Relaxed structures: TiNbCu2Si4

In TiNbCu2Si4, every Ti atom was replaced by Zr, Hf or Ta. Each began in the structure of TiNbCu2Si4, and the atoms and the lattice relaxed within its symmetry.

TiNbCu2Si4 (P4mm), relaxed in PBEsol (our DFT code):
{"group": "P4mm", "cell": {"a": 3.553, "c": 8.596}, "sites": [["Cu", "2c", 0, 0.5, 0.7354], ["Nb", "1b", 0.5, 0.5, 0.4558], ["Si", "1a", 0, 0, 0.5497], ["Si", "1b", 0.5, 0.5, 0.9227], ["Si", "2c", 0, 0.5, 0.2243], ["Ti", "1a", 0, 0, 0.9984]]}

TiNbCu2Si4 (P4mm), relaxed in optPBE-vdW (VASP):
{"group": "P4mm", "cell": {"a": 3.597, "c": 8.809}, "sites": [["Cu", "2c", 0, 0.5, 0.7351], ["Nb", "1b", 0.5, 0.5, 0.4539], ["Si", "1a", 0, 0, 0.549], ["Si", "1b", 0.5, 0.5, 0.922], ["Si", "2c", 0, 0.5, 0.2251], ["Ti", "1a", 0, 0, 0.0006]]}

TiNbCu2Si4 (P4mm), relaxed in WC (Quantum ESPRESSO):
{"group": "P4mm", "cell": {"a": 3.559, "c": 8.621}, "sites": [["Cu", "2c", 0, 0.5, 0.7354], ["Nb", "1b", 0.5, 0.5, 0.4557], ["Si", "1a", 0, 0, 0.5498], ["Si", "1b", 0.5, 0.5, 0.9223], ["Si", "2c", 0, 0.5, 0.2243], ["Ti", "1a", 0, 0, 0.9986]]}

TiNbCu2Si4 (P4mm), relaxed in r2SCAN+SOC (our DFT code):
{"group": "P4mm", "cell": {"a": 3.564, "c": 8.677}, "sites": [["Cu", "2c", 0, 0.5, 0.7354], ["Nb", "1b", 0.5, 0.5, 0.4552], ["Si", "1a", 0, 0, 0.5517], ["Si", "1b", 0.5, 0.5, 0.9203], ["Si", "2c", 0, 0.5, 0.2245], ["Ti", "1a", 0, 0, 0.9988]]}

TiNbCu2Si4 (P4mm), relaxed in HSE06 (our DFT code):
{"group": "P4mm", "cell": {"a": 3.557, "c": 8.689}, "sites": [["Cu", "2c", 0, 0.5, 0.7352], ["Nb", "1b", 0.5, 0.5, 0.4537], ["Si", "1a", 0, 0, 0.5476], ["Si", "1b", 0.5, 0.5, 0.9249], ["Si", "2c", 0, 0.5, 0.2247], ["Ti", "1a", 0, 0, 0.9999]]}

ZrNbCu2Si4 (P4mm), relaxed in r2SCAN+SOC (our DFT code):
{"group": "P4mm", "cell": {"a": 3.624, "c": 8.954}, "sites": [["Cu", "2c", 0, 0.5, 0.7263], ["Nb", "1b", 0.5, 0.5, 0.4625], ["Si", "1a", 0, 0, 0.5516], ["Si", "1b", 0.5, 0.5, 0.8995], ["Si", "2c", 0, 0.5, 0.2397], ["Zr", "1a", 0, 0, 0.0004]]}

HfNbCu2Si4 (P4mm), relaxed in PBEsol (our DFT code):
{"group": "P4mm", "cell": {"a": 3.603, "c": 8.794}, "sites": [["Cu", "2c", 0, 0.5, 0.7285], ["Hf", "1a", 0, 0, 0.9991], ["Nb", "1b", 0.5, 0.5, 0.4611], ["Si", "1a", 0, 0, 0.5494], ["Si", "1b", 0.5, 0.5, 0.907], ["Si", "2c", 0, 0.5, 0.2362]]}

HfNbCu2Si4 (P4mm), relaxed in r2SCAN+SOC (our DFT code):
{"group": "P4mm", "cell": {"a": 3.612, "c": 8.883}, "sites": [["Cu", "2c", 0, 0.5, 0.7284], ["Hf", "1a", 0, 0, 0.9996], ["Nb", "1b", 0.5, 0.5, 0.4605], ["Si", "1a", 0, 0, 0.5516], ["Si", "1b", 0.5, 0.5, 0.9045], ["Si", "2c", 0, 0.5, 0.2364]]}

HfNbCu2Si4 (P4mm), relaxed in HSE06 (our DFT code):
{"group": "P4mm", "cell": {"a": 3.613, "c": 8.901}, "sites": [["Cu", "2c", 0, 0.5, 0.7279], ["Hf", "1a", 0, 0, 0.0005], ["Nb", "1b", 0.5, 0.5, 0.4594], ["Si", "1a", 0, 0, 0.5478], ["Si", "1b", 0.5, 0.5, 0.9076], ["Si", "2c", 0, 0.5, 0.2375]]}

TaNbCu2Si4 (P4mm), relaxed in PBEsol (our DFT code):
{"group": "P4mm", "cell": {"a": 3.565, "c": 8.647}, "sites": [["Cu", "2c", 0, 0.5, 0.7313], ["Nb", "1b", 0.5, 0.5, 0.4574], ["Si", "1a", 0, 0, 0.5457], ["Si", "1b", 0.5, 0.5, 0.9157], ["Si", "2c", 0, 0.5, 0.2305], ["Ta", "1a", 0, 0, 0.0036]]}

TaNbCu2Si4 (P4mm), relaxed in optPBE-vdW (VASP):
{"group": "P4mm", "cell": {"a": 3.607, "c": 8.856}, "sites": [["Cu", "2c", 0, 0.5, 0.7311], ["Nb", "1b", 0.5, 0.5, 0.4551], ["Si", "1a", 0, 0, 0.5454], ["Si", "1b", 0.5, 0.5, 0.9161], ["Si", "2c", 0, 0.5, 0.2305], ["Ta", "1a", 0, 0, 0.006]]}

TaNbCu2Si4 (P4mm), relaxed in WC (Quantum ESPRESSO):
{"group": "P4mm", "cell": {"a": 3.571, "c": 8.674}, "sites": [["Cu", "2c", 0, 0.5, 0.7312], ["Nb", "1b", 0.5, 0.5, 0.4572], ["Si", "1a", 0, 0, 0.546], ["Si", "1b", 0.5, 0.5, 0.9155], ["Si", "2c", 0, 0.5, 0.2305], ["Ta", "1a", 0, 0, 0.0038]]}

TaNbCu2Si4 (P4mm), relaxed in r2SCAN+SOC (our DFT code):
{"group": "P4mm", "cell": {"a": 3.574, "c": 8.714}, "sites": [["Cu", "2c", 0, 0.5, 0.7316], ["Nb", "1b", 0.5, 0.5, 0.4566], ["Si", "1a", 0, 0, 0.5476], ["Si", "1b", 0.5, 0.5, 0.9144], ["Si", "2c", 0, 0.5, 0.23], ["Ta", "1a", 0, 0, 0.004]]}

TaNbCu2Si4 (P4mm), relaxed in HSE06 (our DFT code):
{"group": "P4mm", "cell": {"a": 3.571, "c": 8.725}, "sites": [["Cu", "2c", 0, 0.5, 0.7311], ["Nb", "1b", 0.5, 0.5, 0.4558], ["Si", "1a", 0, 0, 0.5436], ["Si", "1b", 0.5, 0.5, 0.9174], ["Si", "2c", 0, 0.5, 0.2307], ["Ta", "1a", 0, 0, 0.0055]]}

HfNbCu2Si4 (P4mm), held on the lattice of TiNbCu2Si4, relaxed in r2SCAN (our DFT code):
{"group": "P4mm", "cell": {"a": 3.564, "c": 8.678}, "sites": [["Cu", "2c", 0, 0.5, 0.7287], ["Hf", "1a", 0, 0, 0.9987], ["Nb", "1b", 0.5, 0.5, 0.4616], ["Si", "1a", 0, 0, 0.5495], ["Si", "1b", 0.5, 0.5, 0.9071], ["Si", "2c", 0, 0.5, 0.2358]]}

HfNbCu2Si4 (P4mm), held on the lattice of TiNbCu2Si4, relaxed in PBEsol (our DFT code):
{"group": "P4mm", "cell": {"a": 3.553, "c": 8.596}, "sites": [["Cu", "2c", 0, 0.5, 0.7288], ["Hf", "1a", 0, 0, 0.9984], ["Nb", "1b", 0.5, 0.5, 0.4619], ["Si", "1a", 0, 0, 0.5474], ["Si", "1b", 0.5, 0.5, 0.9098], ["Si", "2c", 0, 0.5, 0.2354]]}

HfNbCu2Si4 (P4mm), held on the lattice of TiNbCu2Si4, relaxed in r2SCAN+SOC (our DFT code):
{"group": "P4mm", "cell": {"a": 3.564, "c": 8.677}, "sites": [["Cu", "2c", 0, 0.5, 0.7287], ["Hf", "1a", 0, 0, 0.9988], ["Nb", "1b", 0.5, 0.5, 0.4615], ["Si", "1a", 0, 0, 0.5495], ["Si", "1b", 0.5, 0.5, 0.9073], ["Si", "2c", 0, 0.5, 0.2357]]}

HfNbCu2Si4 (P4mm), held on the lattice of TiNbCu2Si4, relaxed in HSE06 (our DFT code):
{"group": "P4mm", "cell": {"a": 3.557, "c": 8.687}, "sites": [["Cu", "2c", 0, 0.5, 0.7282], ["Hf", "1a", 0, 0, 0.9996], ["Nb", "1b", 0.5, 0.5, 0.4605], ["Si", "1a", 0, 0, 0.5464], ["Si", "1b", 0.5, 0.5, 0.9099], ["Si", "2c", 0, 0.5, 0.2365]]}
